Hexagonal Zr6CoRu3Sn6 from first principles

This crystal was modelled from Zr3Co2In3 (P-62m) by replacing In by Sn, then replacing 75% of the Co by Ru in an ordered pattern.

How was it computed?
VASP relaxed the cell in r2SCAN, with PBE PAW potentials (Co, Zr_sv, Ru_pv, Sn_d), a 450 eV cutoff, Gaussian smearing of 0.1 eV. A copy was also relaxed with PBEsol (VASP) and the machine-learned potential PET-OMat-S.

Computing times, on virtual CPUs of a shared Intel Xeon server
Method | k-points | One run
r2SCAN (VASP) | 5×5×5 | not given
r2SCAN (GPAW) | 5×5×5 | 6.9 min on 8 CPUs
PBEsol (VASP) | 5×5×5 | not given
PET-OMat-S | n/a | under 1 s on 1 CPU
One run is the wall time to compute the 16-atom cell from scratch, at fixed geometry with those k-points, plus any analysis of its bands, orbitals and charges, which differs between methods.

The properties listed below are for a state with no moment on Co. The density of states is a broadened average over interpolated bands, and can be 20% or more from the value at the Fermi level itself.

Where are the atoms?
data_Zr6CoRu3Sn6
_symmetry_space_group_name_H-M 'P-6'
_symmetry_Int_Tables_number 174
_cell_length_a 7.435
_cell_length_b 7.435
_cell_length_c 6.637
_cell_angle_alpha 90
_cell_angle_beta 90
_cell_angle_gamma 120
loop_
_atom_site_label
_atom_site_fract_x
_atom_site_fract_y
_atom_site_fract_z
Ru1 0.6667 0.3333 0
Ru2 0.6667 0.3333 0.5
Ru3 0.3333 0.6667 0
Co1 0.3333 0.6667 0.5
Zr1 0.0037 0.5972 0.2504
Sn1 0.251 0.0018 0
Sn2 0.0039 0.255 0.5

What is known of its stability?
At 0 K, PET-OMat-S finds no imaginary vibration in a supercell of 32 atoms. Its r2SCAN energy of mixing from Zr3Co2Sn3 and Zr3Ru2Sn3 in the P-62m structure is +4 meV/atom.

What does the calculation predict?
Formation energy (eV/atom): r2SCAN gives −0.502, PBEsol gives −0.531, PET-OMat-S gives −0.497
Volume per atom (Å³): r2SCAN gives 19.86, PBEsol gives 19.36, PET-OMat-S gives 20.10
Bulk modulus (GPa): PET-OMat-S gives 116
Density of states within 0.4 eV of E_F (states/eV per atom): r2SCAN gives 0.48, PBEsol gives 0.52

It has no band gap in r2SCAN.